Relaxed structures from a DFT study of interstitial O in CdSe (P63mc)

They can include metastable forms and reference structures, such as a clean host or a free molecule. Learned potentials proposed many of the starting structures, and made any amorphous part.

A periodic cell (48 Cd, 1 O and 48 Se atoms), relaxed in r2SCAN+rVV10:
97
Lattice="0 0 14.0861 12.9489 7.476 0 0 14.9521 0" pbc="T T T"
Cd 4.512 2.751 0.004
Cd 2.147 6.274 0.009
Cd 6.51 6.317 0.023
Cd 10.814 6.263 0.026
Cd 4.339 9.993 0.001
Cd 8.643 9.999 0.019
Cd 12.726 10.226 0.007
Cd 6.428 13.743 0.02
Cd 10.724 13.792 0.028
Cd 8.595 17.483 0.017
Cd 2.136 13.295 0.229
O 2.147 15.465 0.476
Se 4.349 2.51 2.61
Se 2.156 6.218 2.645
Se 4.352 9.914 2.645
Se 12.904 9.993 2.613
Se 12.911 17.385 2.638
Se 6.456 6.191 2.658
Se 8.639 9.939 2.66
Se 6.462 13.703 2.659
Se 10.79 13.672 2.661
Se 8.62 17.417 2.658
Se 10.795 21.176 2.665
Cd 2.151 16.017 2.815
Se 2.148 13.399 2.852
Cd 2.158 8.722 3.496
Cd 6.497 8.672 3.54
Cd 8.621 12.44 3.508
Cd 10.765 16.154 3.541
Cd 8.63 19.916 3.504
Cd 0.017 4.978 3.557
Cd 4.289 4.968 3.559
Cd 10.802 8.71 3.56
Cd 4.424 12.357 3.643
Cd 6.458 16.189 3.556
Cd 12.829 19.82 3.65
Se 2.136 1.238 5.815
Se 2.141 8.723 6.141
Se 8.614 19.923 6.147
Se 4.291 4.944 6.192
Se 6.464 8.707 6.181
Se 10.801 8.724 6.198
Se 8.602 12.445 6.152
Se 12.931 12.427 6.189
Se 6.429 16.2 6.194
Se 10.761 16.186 6.18
Se 4.308 12.449 6.265
Se 12.913 19.916 6.272
Cd 2.133 13.83 6.937
Cd 0.11 2.415 6.991
Cd 4.166 2.405 6.986
Cd 2.138 6.233 7.008
Cd 6.455 6.205 7.021
Cd 8.627 9.961 7.044
Cd 10.762 13.681 7.02
Cd 8.596 17.441 7.042
Cd 10.74 6.232 7.066
Cd 4.296 9.938 7.067
Cd 6.477 13.71 7.069
Cd 12.931 17.403 7.069
Se 2.149 13.688 9.627
Se 0.068 2.465 9.666
Se 4.239 2.459 9.659
Se 2.15 6.239 9.657
Se 6.482 6.216 9.668
Se 10.774 6.24 9.712
Se 4.312 9.934 9.709
Se 8.634 9.979 9.69
Se 6.477 13.718 9.714
Se 10.765 13.691 9.666
Se 12.943 17.403 9.711
Se 8.618 17.461 9.688
Cd 4.307 4.967 10.488
Cd 10.821 8.754 10.521
Cd 4.307 12.445 10.508
Cd 12.942 12.448 10.495
Cd 6.439 16.233 10.522
Cd 12.943 19.915 10.503
Cd 8.626 4.988 10.599
Cd 2.157 8.701 10.607
Cd 6.491 8.701 10.557
Cd 8.624 12.46 10.599
Cd 10.761 16.177 10.55
Cd 2.155 16.084 10.655
Se 4.343 5.174 13.135
Se 12.895 12.651 13.141
Se 8.636 5.024 13.242
Se 10.775 8.74 13.177
Se 2.151 8.776 13.247
Se 6.495 8.778 13.2
Se 4.324 12.467 13.162
Se 8.601 12.495 13.244
Se 6.466 16.223 13.177
Se 10.735 16.249 13.193
Se 12.907 19.928 13.158
Se 2.146 1.769 13.278
Cd 12.899 17.451 14.078

A periodic cell (48 Cd, 1 O and 48 Se atoms, charge -1, atomic moments summing to 0.8 μB), relaxed in r2SCAN+rVV10:
97
Lattice="0 0 14.0861 12.9489 7.476 0 0 14.9521 0" pbc="T T T"
Cd 4.406 2.55 0.045
Cd 2.098 6.139 0.025
Cd 6.564 6.23 0.031
Cd 12.943 9.543 0.023
Cd 4.244 10.014 0.041
Cd 8.539 10.027 0.046
Cd 10.841 13.618 0.024
Cd 6.379 13.706 0.041
Cd 8.693 17.495 0.039
Cd 10.985 6.412 0.131
Cd 1.949 13.89 0.13
Cd 12.944 17.408 0.057
O 12.946 22.321 0.806
Se 0.013 2.47 2.689
Se 2.148 6.234 2.681
Se 6.462 6.205 2.686
Se 4.332 9.927 2.693
Se 0.009 10.009 2.7
Se 8.656 9.957 2.695
Se 6.499 13.676 2.692
Se 10.813 13.716 2.68
Se 4.314 17.431 2.695
Se 8.627 17.411 2.693
Se 2.288 13.638 2.779
Se 10.674 21.113 2.781
Cd 0.005 4.965 3.544
Cd 10.827 8.668 3.543
Cd 0.008 12.56 3.493
Cd 2.15 16.142 3.547
Cd 4.297 4.978 3.553
Cd 2.15 8.728 3.562
Cd 6.501 8.695 3.553
Cd 4.407 12.384 3.643
Cd 8.671 12.455 3.555
Cd 6.469 16.166 3.554
Cd 10.812 16.212 3.557
Cd 8.55 19.87 3.647
Se 4.303 4.988 6.204
Se 2.149 8.697 6.216
Se 6.446 8.696 6.206
Se 10.771 8.715 6.202
Se 12.939 12.448 6.194
Se 8.631 12.466 6.206
Se 2.164 16.189 6.205
Se 6.482 16.165 6.207
Se 10.782 16.175 6.211
Se 12.942 19.915 6.17
Se 4.335 12.419 6.275
Se 8.59 19.895 6.279
Cd 8.602 9.963 7.048
Cd 2.146 13.684 7.048
Cd 4.331 17.439 7.049
Cd 10.784 21.16 7.034
Cd 2.135 6.205 7.108
Cd 6.447 6.221 7.132
Cd 4.3 9.928 7.135
Cd 12.941 9.952 7.057
Cd 6.477 13.69 7.135
Cd 10.794 13.685 7.11
Cd 8.627 17.4 7.13
Cd 12.938 17.435 7.073
Se 0.009 2.5 9.695
Se 10.789 6.229 9.677
Se 0.01 9.955 9.72
Se 8.587 10.002 9.685
Se 2.183 13.704 9.69
Se 4.378 17.477 9.685
Se 2.149 6.21 9.756
Se 6.503 6.235 9.774
Se 4.311 9.976 9.777
Se 6.463 13.707 9.777
Se 10.82 13.688 9.758
Se 8.658 17.451 9.773
Cd 10.765 8.74 10.493
Cd 0.01 12.476 10.536
Cd 2.204 16.217 10.497
Cd 4.33 4.992 10.629
Cd 2.158 8.709 10.63
Cd 6.481 8.732 10.644
Cd 8.641 12.469 10.631
Cd 6.49 16.207 10.64
Cd 10.813 16.187 10.632
Cd 0.011 4.95 10.706
Cd 4.3 12.471 10.697
Cd 8.673 19.949 10.679
Se 10.594 8.803 13.099
Se 2.348 16.282 13.102
Se 12.944 19.851 13.164
Se 4.359 5.039 13.27
Se 2.135 8.659 13.272
Se 6.402 8.74 13.282
Se 12.944 12.239 13.33
Se 4.166 12.524 13.328
Se 8.582 12.516 13.27
Se 10.803 16.137 13.274
Se 6.542 16.213 13.279
Se 8.776 20.001 13.315

A periodic cell (48 Cd, 1 O and 48 Se atoms, charge +1, atomic moments summing to 0.7 μB), relaxed in r2SCAN+rVV10:
97
Lattice="0 0 14.0861 12.9489 7.476 0 0 14.9521 0" pbc="T T T"
Cd 2.161 6.2 0.009
Cd 0 9.937 0.016
Cd 6.471 13.707 0.038
Cd 2.005 13.588 0.139
Cd 12.696 9.864 0.165
Cd 4.683 17.627 0.161
Se 2.173 6.242 2.641
Se 6.487 6.249 2.615
Se 10.808 6.239 2.619
Se 4.314 9.985 2.607
Se 8.628 9.987 2.62
Se 10.788 13.722 2.6
Se 8.649 17.45 2.633
Se 4.333 2.502 2.718
Se 0.005 9.978 2.651
Se 12.942 9.984 2.743
Se 2.17 13.696 2.734
Se 6.48 13.716 2.665
Cd 4.336 5.03 3.535
Cd 8.643 4.999 3.484
Cd 2.172 8.739 3.512
Cd 6.469 8.739 3.487
Cd 10.746 8.711 3.527
Cd 8.652 12.472 3.514
Cd 12.94 12.529 3.51
Cd 10.799 16.199 3.522
Cd 4.353 12.435 3.558
Cd 2.155 16.191 3.554
Cd 6.519 16.199 3.552
Cd 12.927 19.931 3.555
Se 0 5.035 6.148
Se 8.607 4.985 6.126
Se 6.452 8.753 6.133
Se 2.168 1.265 6.202
Se 4.312 5.023 6.17
Se 2.164 8.73 6.155
Se 10.754 8.716 6.156
Se 4.317 12.466 6.19
Se 8.646 12.484 6.155
Se 6.502 16.188 6.185
Se 10.789 16.195 6.16
Se 12.92 19.938 6.186
Cd 12.91 10.007 6.925
Cd 4.365 2.531 6.986
Cd 10.748 6.227 7.02
Cd 6.483 6.271 7.013
Cd 0 9.954 7.023
Cd 8.604 9.993 7.008
Cd 2.14 13.695 7.009
Cd 8.65 17.464 7.037
Cd 2.152 6.254 7.064
Cd 4.303 9.976 7.064
Cd 6.484 13.694 7.054
Cd 10.794 13.717 7.073
Se 4.363 2.536 9.649
Se 12.845 10.021 9.584
Se 2.145 6.239 9.706
Se 10.758 6.226 9.663
Se 6.491 6.264 9.66
Se 0.004 9.975 9.664
Se 4.287 10.001 9.705
Se 8.604 9.994 9.651
Se 2.145 13.683 9.672
Se 6.474 13.711 9.694
Se 10.803 13.713 9.713
Se 8.646 17.465 9.678
Cd 2.093 1.287 10.096
Cd 4.336 5.032 10.52
Cd 10.742 8.714 10.497
Cd 6.457 8.752 10.53
Cd 6.497 16.205 10.526
Cd 10.798 16.219 10.543
Cd 12.908 19.94 10.518
Cd 0.002 4.986 10.592
Cd 8.611 4.991 10.58
Cd 2.142 8.735 10.574
Cd 4.324 12.486 10.587
Cd 8.637 12.467 10.554
Se 2.565 1.707 12.795
Se 10.684 8.669 13.147
Se 0.057 4.822 13.235
Se 4.356 5.051 13.175
Se 2.147 8.697 13.215
Se 6.41 8.805 13.175
Se 8.621 12.475 13.198
Se 4.233 12.594 13.231
Se 10.839 16.131 13.185
Se 6.567 16.177 13.179
Se 8.592 19.91 13.214
Se 12.888 19.891 13.167
O 1.427 15.77 13.791
Cd 4.247 10.061 14.05
Cd 10.839 13.629 14.041
Cd 6.498 6.335 14.059
Cd 8.579 9.991 14.067
Cd 8.727 17.411 14.084
Cd 10.751 21.146 14.068

A periodic cell (48 Cd, 1 O and 48 Se atoms), relaxed in r2SCAN+rVV10:
97
Lattice="0 0 14.0861 12.9489 7.476 0 0 14.9521 0" pbc="T T T"
Cd 0.006 9.917 0.025
Cd 4.288 9.953 0.02
Cd 8.65 9.973 0.026
Cd 12.92 9.95 0.024
Cd 6.41 13.688 0.021
Cd 8.639 17.42 0.03
Cd 10.786 21.167 0.017
Cd 2.079 13.632 0.058
Cd 10.646 13.705 0.054
Cd 1.977 6.246 0.163
Cd 4.341 17.267 0.167
Se 6.391 6.175 2.477
Se 0.001 2.489 2.676
Se 10.776 6.232 2.659
Se 4.3 9.965 2.659
Se 8.637 9.95 2.663
Se 2.14 13.677 2.699
Se 6.463 13.682 2.666
Se 10.752 13.704 2.694
Se 8.63 17.416 2.667
Se 12.935 17.447 2.671
Se 2.111 6.252 2.776
Se 4.323 17.389 2.777
Cd 8.573 4.993 3.421
Cd 6.461 8.657 3.416
Cd 4.28 4.963 3.534
Cd 10.798 8.718 3.552
Cd 2.142 8.766 3.586
Cd 4.311 12.448 3.567
Cd 8.608 12.437 3.567
Cd 12.894 12.442 3.578
Cd 2.123 16.165 3.579
Cd 6.506 16.152 3.589
Cd 10.794 16.196 3.57
Cd 12.918 19.93 3.568
Se 6.483 8.752 6.073
Se 8.662 19.925 6.077
Se 2.162 1.254 6.217
Se 4.336 4.998 6.183
Se 2.165 8.74 6.219
Se 10.813 8.726 6.193
Se 0.017 12.464 6.208
Se 4.317 12.464 6.208
Se 8.64 12.464 6.205
Se 12.946 12.452 6.215
Se 6.498 16.184 6.222
Se 10.808 16.201 6.209
Cd 6.535 6.267 6.926
Cd 10.782 6.224 7.036
Cd 8.632 9.954 7.032
Cd 0.01 2.492 7.115
Cd 2.158 6.237 7.053
Cd 0.005 9.978 7.1
Cd 4.349 9.963 7.06
Cd 2.165 13.717 7.099
Cd 6.479 13.691 7.093
Cd 10.796 13.71 7.09
Cd 4.336 17.448 7.058
Cd 8.647 17.468 7.056
Se 6.707 6.357 9.556
Se 4.362 2.555 9.704
Se 2.217 6.223 9.701
Se 0.036 9.993 9.739
Se 4.333 9.975 9.703
Se 8.681 10.012 9.674
Se 6.5 13.714 9.734
Se 10.872 13.722 9.73
Se 2.217 13.778 9.74
Se 8.663 17.449 9.699
Se 10.857 21.203 9.679
Se 0.044 2.509 9.757
Cd 4.541 5.127 10.298
Cd 2.182 8.702 10.579
Cd 10.809 8.738 10.572
Cd 6.518 8.786 10.571
Cd 0.07 12.504 10.576
Cd 4.334 12.462 10.595
Cd 8.695 12.5 10.56
Cd 6.485 16.22 10.565
Cd 10.818 16.213 10.59
Cd 8.723 19.936 10.571
Cd 2.226 1.329 10.669
Cd 0.083 4.988 10.661
O 5.004 5.473 12.491
Se 3.559 4.52 13.061
Se 2.158 8.667 13.233
Se 10.774 8.698 13.218
Se 6.473 8.783 13.206
Se 4.257 12.445 13.24
Se 8.552 12.444 13.205
Se 6.484 16.18 13.222
Se 10.782 16.176 13.235
Se 8.655 19.898 13.205
Se 12.908 19.875 13.22
Se 12.799 12.453 13.285
Se 2.117 16.121 13.3
Cd 6.479 6.252 13.905

A periodic cell (48 Cd and 48 Se atoms), relaxed in r2SCAN+rVV10:
96
Lattice="0 0 14.0861 12.9489 7.476 0 0 14.9521 0" pbc="T T T"
Cd 4.303 2.485 0.02
Cd 2.139 6.219 0.02
Cd 12.93 9.963 0.009
Cd 2.123 13.69 0.025
Cd 6.445 13.694 0.006
Cd 10.745 13.695 0.018
Cd 8.615 17.435 0.004
Cd 12.936 17.426 0.012
Se 6.444 6.215 2.633
Se 10.774 6.225 2.638
Se 4.297 9.968 2.645
Se 8.625 9.96 2.642
Se 8.621 17.428 2.649
Se 2.13 6.23 2.663
Se 12.936 9.961 2.655
Se 2.138 13.695 2.668
Se 6.457 13.695 2.653
Se 10.763 13.701 2.662
Se 4.304 17.429 2.663
Se 12.935 17.44 2.657
Cd 2.139 1.234 3.538
Cd 4.286 4.973 3.528
Cd 8.61 4.977 3.486
Cd 2.145 8.723 3.54
Cd 6.459 8.711 3.483
Cd 10.779 8.712 3.527
Cd 8.607 12.447 3.539
Cd 4.302 12.453 3.541
Cd 12.919 12.452 3.532
Cd 6.467 16.186 3.538
Cd 10.781 16.193 3.54
Cd 12.923 19.93 3.539
Se 6.474 8.734 6.136
Se 8.637 19.936 6.136
Se 2.162 1.256 6.185
Se 4.314 4.99 6.173
Se 2.159 8.727 6.184
Se 10.802 8.728 6.173
Se 0.005 12.465 6.183
Se 4.311 12.465 6.187
Se 8.634 12.47 6.184
Se 12.946 12.461 6.178
Se 6.477 16.196 6.182
Se 10.796 16.205 6.185
Cd 6.487 6.243 7.01
Cd 10.785 6.232 7.033
Cd 4.326 9.967 7.05
Cd 8.632 9.966 7.027
Cd 8.633 17.456 7.045
Cd 0.007 2.499 7.072
Cd 4.324 2.5 7.056
Cd 2.155 6.232 7.055
Cd 0.004 9.974 7.066
Cd 2.158 13.72 7.066
Cd 6.471 13.705 7.067
Cd 10.796 13.713 7.061
Se 0.018 2.503 9.714
Se 4.33 2.505 9.701
Se 2.168 6.235 9.699
Se 6.487 6.244 9.664
Se 10.799 6.235 9.682
Se 0.013 9.982 9.71
Se 4.326 9.975 9.697
Se 8.643 9.978 9.677
Se 2.174 13.728 9.711
Se 6.483 13.716 9.71
Se 10.812 13.718 9.706
Se 8.643 17.449 9.692
Cd 2.179 1.265 10.6
Cd 0.017 4.995 10.597
Cd 4.338 5.001 10.562
Cd 8.636 4.992 10.562
Cd 2.168 8.725 10.572
Cd 6.49 8.731 10.566
Cd 10.798 8.728 10.555
Cd 0.013 12.482 10.569
Cd 4.327 12.463 10.58
Cd 8.652 12.468 10.559
Cd 6.484 16.21 10.578
Cd 10.801 16.213 10.579
Se 4.288 4.971 13.206
Se 8.607 4.973 13.209
Se 2.142 8.708 13.218
Se 6.461 8.713 13.211
Se 10.779 8.713 13.204
Se 8.6 12.446 13.209
Se 4.286 12.455 13.225
Se 12.92 12.46 13.24
Se 2.141 16.184 13.24
Se 6.456 16.187 13.223
Se 10.774 16.187 13.224
Se 12.927 19.919 13.217
Cd 6.443 6.216 14.073
Cd 10.771 6.221 14.076
Cd 4.301 9.958 14.085
Cd 8.624 9.957 14.082

A periodic cell (24 Cd, 1 O and 24 Se atoms), relaxed in r2SCAN+rVV10:
49
Lattice="8.6326 0 -7.0431 -4.3163 7.476 -7.0431 4.3163 7.476 7.0431" pbc="T T T"
Cd 6.408 8.719 -10.561
Se 4.266 4.928 -7.947
Se 2.157 8.665 -7.932
Se 6.425 8.703 -7.926
Cd 8.543 2.47 -7.052
Cd 2.105 6.172 -7.145
Cd 4.28 9.97 -7.076
Cd 8.57 9.979 -7.081
Cd 6.387 6.218 -7.048
Cd 6.48 13.692 -7.035
Cd -0.03 9.786 -6.91
Se 1.958 6.345 -4.521
Se 8.599 2.532 -4.413
Se 4.278 2.55 -4.43
Se 6.41 6.243 -4.41
Se -2.232 6.251 -4.438
Se 4.307 9.994 -4.43
Se 8.619 9.988 -4.433
Se 6.447 13.773 -4.4
Se -0.054 9.978 -4.313
Cd 4.111 5.104 -3.766
Cd -0.087 4.995 -3.557
Cd 6.469 8.735 -3.574
Cd 2.159 1.316 -3.486
Cd 6.435 1.332 -3.516
Cd 8.607 5.029 -3.547
Cd 2.158 8.776 -3.524
Cd 4.325 12.471 -3.541
Cd 8.582 12.475 -3.545
O 3.485 5.381 -1.591
Se 5.023 4.542 -1.034
Se 2.101 1.254 -0.852
Se -0.134 4.941 -0.924
Se 8.662 4.99 -0.902
Se 6.422 8.714 -0.918
Se 10.743 8.682 -0.941
Se 2.107 8.759 -0.895
Se 4.248 12.425 -0.906
Se -0.035 12.459 -0.935
Cd 2.032 6.228 -0.187
Cd 4.279 9.946 0.001
Cd 8.591 9.912 -0.028
Cd 2.106 13.693 -0.037
Cd 6.575 6.316 0.112
Se 2.133 6.223 2.477
Se 4.301 9.976 2.636
Se 6.478 6.293 2.72
Cd 2.145 8.693 3.445
Cd 4.278 5.034 3.455

A periodic cell (48 Cd, 1 O and 48 Se atoms, charge +1, atomic moments summing to 0.7 μB), relaxed in r2SCAN+rVV10:
97
Lattice="0 0 14.0861 12.9489 7.476 0 0 14.9521 0" pbc="T T T"
Cd 0.06 2.518 0.019
Cd 6.471 6.189 0.023
Cd 4.272 9.99 0.037
Cd 2.144 13.722 -0.001
Cd 6.468 13.717 0.039
Cd 10.813 13.725 0.026
Cd 10.8 21.121 0.042
Se 2.174 6.243 2.632
Se 0.05 9.973 2.617
Se 2.182 13.738 2.638
Se 4.33 17.442 2.638
Se 8.656 17.432 2.631
Se 0.04 2.516 2.653
Se 6.496 6.202 2.659
Se 4.324 9.987 2.67
Se 8.655 9.993 2.651
Se 6.488 13.717 2.673
Se 10.827 13.724 2.66
Se 10.812 21.152 2.67
Cd 6.485 8.707 3.445
Cd 10.831 8.718 3.42
Cd 0.033 5 3.532
Cd 4.311 4.979 3.508
Cd 2.181 8.72 3.547
Cd 0.051 12.455 3.502
Cd 4.32 12.482 3.531
Cd 8.663 12.497 3.515
Cd 6.492 16.216 3.527
Cd 10.838 16.233 3.495
Cd 8.653 19.908 3.531
Cd 2.181 1.264 3.556
Se 6.425 8.683 6.111
Se 10.875 8.66 6.079
Se 0.029 12.435 6.146
Se 10.799 16.221 6.144
Se 2.147 1.246 6.197
Se 0.013 4.976 6.177
Se 4.301 4.965 6.153
Se 2.194 8.712 6.189
Se 4.312 12.461 6.177
Se 8.648 12.477 6.175
Se 6.482 16.2 6.171
Se 8.63 19.909 6.171
Cd 8.659 9.876 6.61
Cd 6.464 6.197 6.995
Cd 0.018 9.947 7.022
Cd 6.464 13.71 7.025
Cd 10.822 13.739 7.006
Cd 4.323 17.433 7.044
Cd 10.807 21.134 6.978
Cd 2.168 6.222 7.052
Cd 4.329 9.986 7.063
Cd 12.944 9.974 7.07
Cd 2.151 13.703 7.053
Cd 8.638 17.427 7.069
Se 8.797 10.557 9.271
Se 6.492 6.176 9.644
Se 10.785 21.11 9.632
Se 4.256 2.504 9.687
Se 2.161 6.237 9.695
Se 0.095 9.997 9.669
Se 4.473 9.973 9.71
Se 12.789 9.964 9.719
Se 2.191 13.725 9.695
Se 6.426 13.769 9.677
Se 10.878 13.824 9.656
Se 8.635 17.403 9.706
O 8.635 9.238 10.421
Cd 2.069 1.277 10.531
Cd 2.256 8.742 10.535
Cd 0.035 12.48 10.548
Cd 0.002 4.999 10.581
Cd 4.311 4.99 10.562
Cd 4.327 12.461 10.611
Cd 6.418 16.255 10.586
Cd 10.875 16.302 10.575
Cd 8.632 19.887 10.563
Cd 6.445 8.545 10.711
Cd 8.662 12.89 10.69
Cd 10.844 8.489 10.752
Se 2.16 1.246 13.172
Se 0.004 4.994 13.214
Se 4.318 4.975 13.199
Se 8.636 4.989 13.197
Se 2.17 8.722 13.175
Se 0.008 12.458 13.19
Se 4.318 12.475 13.238
Se 8.641 12.476 13.246
Se 6.472 16.194 13.216
Se 10.79 16.206 13.208
Se 6.449 8.714 13.307
Se 10.822 8.705 13.334
Cd 2.17 6.239 14.073
Cd 0.011 9.961 14.056
Cd 8.631 9.964 14.081
Cd 4.309 17.435 14.083
Cd 8.628 17.451 14.081

A periodic cell (24 Cd, 1 O and 24 Se atoms, charge +1, atomic moments summing to 0.7 μB), relaxed in r2SCAN+rVV10:
49
Lattice="8.6326 0 -7.0431 -4.3163 7.476 -7.0431 4.3163 7.476 7.0431" pbc="T T T"
Cd 4.407 5.054 -10.588
Cd 2.323 8.717 -10.484
Se 4.305 4.945 -7.944
Se 2.206 8.694 -7.852
Se 6.459 8.692 -7.906
Cd 6.469 6.191 -7.065
Cd -2.143 6.288 -7.067
Cd 0.002 9.913 -7.07
Cd 2.183 6.196 -6.989
Cd 4.346 9.965 -7.001
Cd 8.565 9.963 -6.999
Cd 6.506 13.697 -6.994
Cd 4.645 2.591 -6.91
Se 8.743 2.491 -4.403
Se 2.225 6.245 -4.36
Se 6.556 6.235 -4.417
Se -2.072 6.273 -4.418
Se 0.057 10.014 -4.429
Se 8.768 10.014 -4.358
Se 6.529 13.728 -4.359
Se 4.524 2.573 -4.291
Se 4.393 9.978 -4.343
Cd 2.319 1.308 -3.714
Cd 6.627 8.741 -3.677
Cd 2.186 8.751 -3.568
Cd 0.055 5.027 -3.494
Cd 8.697 4.97 -3.539
Cd 4.399 5.07 -3.473
Cd -2.051 8.746 -3.5
Cd 4.399 12.473 -3.483
Cd 0.019 12.456 -3.448
Se 2.209 1.24 -1.016
Se 5.927 8.519 -1.026
Se 0.004 4.955 -0.86
Se 8.679 4.979 -0.877
Se 2.017 8.67 -0.921
Se 10.91 8.678 -0.862
Se 4.303 4.992 -0.834
Se 0.029 12.446 -0.818
Se 4.339 12.45 -0.847
Cd 0.119 2.463 0
Cd 2.124 6.225 0.054
O 7.191 8.695 0.149
Cd 3.928 10.073 0.131
Cd 6.517 5.911 0.197
Se 2.214 6.248 2.684
Se 4.393 10.003 2.676
Se 6.52 6.222 2.756
Cd 2.27 8.72 3.556

A periodic cell (24 Cd, 1 O and 24 Se atoms, charge +1, net moment 1 μB), relaxed in HSE06:
49
Lattice="8.6326 0 -7.0431 -4.3163 7.476 -7.0431 4.3163 7.476 7.0431" pbc="T T T"
Cd 4.307 4.974 -10.481
Cd 2.166 8.696 -10.489
Cd 6.474 8.714 -10.51
Se 2.224 8.667 -7.853
Se 6.488 8.654 -7.874
Se 4.29 4.989 -7.848
Cd 2.113 6.18 -6.952
Cd 6.502 6.163 -7.007
Cd 4.377 9.918 -6.964
Cd 8.613 9.915 -6.99
Cd 6.393 13.639 -6.976
Cd 8.37 2.364 -6.853
Cd 0.364 10.144 -6.821
Se 4.376 2.514 -4.388
Se 6.499 6.252 -4.363
Se 8.617 9.982 -4.352
Se 8.63 2.493 -4.281
Se -2.15 6.217 -4.267
Se 2.156 6.218 -4.322
Se 0.019 9.974 -4.275
Se 4.318 9.986 -4.324
Se 6.486 13.704 -4.342
Cd 4.352 5.012 -3.52
Cd 8.63 5.006 -3.454
Cd 6.479 8.734 -3.466
Cd 10.76 8.703 -3.534
Cd -0.018 12.485 -3.455
Cd 4.333 12.483 -3.476
Cd 0.024 4.971 -3.427
Cd 2.191 8.705 -3.45
Se 2.55 1.71 -1.265
Se 4.319 5.016 -0.867
Se 10.687 8.622 -0.887
Se 0.012 4.814 -0.793
Se 8.579 4.925 -0.821
Se 2.118 8.656 -0.823
Se 6.42 8.761 -0.814
Se -0.093 12.404 -0.826
Se 4.21 12.56 -0.833
O 1.444 0.797 -0.305
Cd 4.22 10.028 -0.056
Cd 6.465 6.258 0.005
Cd 8.613 9.975 -0.002
Cd 2.126 6.163 0.053
Cd 1.993 13.559 0.188
Se 4.217 10.019 2.598
Se 2.151 6.212 2.684
Se 6.462 6.198 2.662
Cd 6.42 8.755 3.044

A periodic cell (24 Cd, 1 O and 24 Se atoms), relaxed in HSE06:
49
Lattice="8.6326 0 -7.0431 -4.3163 7.476 -7.0431 4.3163 7.476 7.0431" pbc="T T T"
Cd 2.166 8.722 -10.528
Se 6.399 8.74 -8.231
Se 2.156 8.721 -7.895
Se 4.246 4.969 -7.801
Cd 6.375 6.394 -7.11
Cd 4.38 9.933 -7.087
Cd 8.455 9.871 -7.095
Cd 8.382 2.715 -6.985
Cd 2.079 6.244 -6.988
Cd 6.454 13.713 -6.997
Cd 4.274 2.482 -6.93
O -2.204 7.966 -6.543
Se 8.584 2.537 -4.385
Se 2.16 6.25 -4.353
Se 6.491 6.239 -4.447
Se 4.336 9.94 -4.424
Se 8.583 9.918 -4.429
Se 0.04 9.973 -4.415
Se 6.466 13.705 -4.353
Se 4.279 2.474 -4.287
Se -2.194 5.933 -4.188
Cd -2.172 8.546 -4.204
Cd 4.351 5.014 -3.552
Cd 8.641 5.023 -3.492
Cd 2.181 8.74 -3.47
Cd 6.463 8.686 -3.48
Cd 10.765 8.763 -3.501
Cd -0.035 12.432 -3.492
Cd 4.338 12.403 -3.503
Cd 0.096 4.926 -3.428
Cd 8.505 12.34 -3.383
Se 4.341 5.152 -0.9
Se -0.089 12.401 -0.861
Se 4.298 12.416 -0.856
Se 2.124 1.749 -0.774
Se 8.615 4.994 -0.846
Se -0.043 5.15 -0.817
Se 6.461 8.747 -0.839
Se 10.725 8.731 -0.848
Se 2.123 8.78 -0.83
Cd 4.498 2.717 0.018
Cd 2.16 6.289 0.05
Cd 6.512 6.284 0.059
Cd 4.305 9.944 0.083
Cd 2.091 13.277 0.24
Se 6.477 6.171 2.711
Se 2.168 6.26 2.687
Se 4.368 9.915 2.735
Cd 6.487 8.6 3.636

A periodic cell (24 Cd, 1 O and 24 Se atoms, charge -1, net moment 1 μB), relaxed in HSE06:
49
Lattice="8.6326 0 -7.0431 -4.3163 7.476 -7.0431 4.3163 7.476 7.0431" pbc="T T T"
O 4.3 7.378 -13.292
Cd 4.324 5.097 -10.568
Cd 2.208 8.698 -10.521
Cd 6.477 8.687 -10.521
Se 4.259 5.059 -7.899
Se 2.207 8.742 -7.868
Se 6.462 8.665 -7.869
Cd 8.601 9.956 -7.06
Cd 8.617 2.092 -6.999
Cd 6.51 6.147 -7.027
Cd 2.056 6.232 -7.016
Cd 4.355 10.022 -7.01
Cd -2.379 6.399 -6.913
Cd 6.648 13.869 -6.91
Se 4.404 2.516 -4.448
Se 2.173 6.201 -4.355
Se 6.54 6.252 -4.366
Se -0.01 9.965 -4.401
Se 4.302 9.978 -4.353
Se 8.618 10.058 -4.423
Se 8.663 2.497 -4.332
Se -2.038 6.184 -4.26
Se 6.363 13.67 -4.258
Cd 4.375 4.991 -3.535
Cd 8.691 4.989 -3.454
Cd 2.142 8.707 -3.525
Cd 6.502 8.76 -3.525
Cd 0.074 4.903 -3.371
Cd 4.229 12.438 -3.372
Se 2.312 1.312 -1
Se 10.618 8.779 -1.01
Se -0.024 12.403 -0.966
Se 4.36 5.025 -0.887
Se 2.111 8.67 -0.874
Se 6.403 8.754 -0.877
Se -0.01 4.773 -0.754
Se 8.76 5.037 -0.815
Se 4.156 12.516 -0.751
Cd 8.553 10.04 -0.051
Cd 4.378 2.541 -0.004
Cd 2.112 6.148 -0.04
Cd 6.555 6.238 -0.043
Cd 4.232 9.995 -0.006
Se 6.481 6.226 2.605
Se 2.158 6.254 2.602
Se 4.357 9.944 2.633
Cd 6.566 8.727 3.432
Cd 2.142 8.761 3.428
Cd 4.311 5.007 3.458
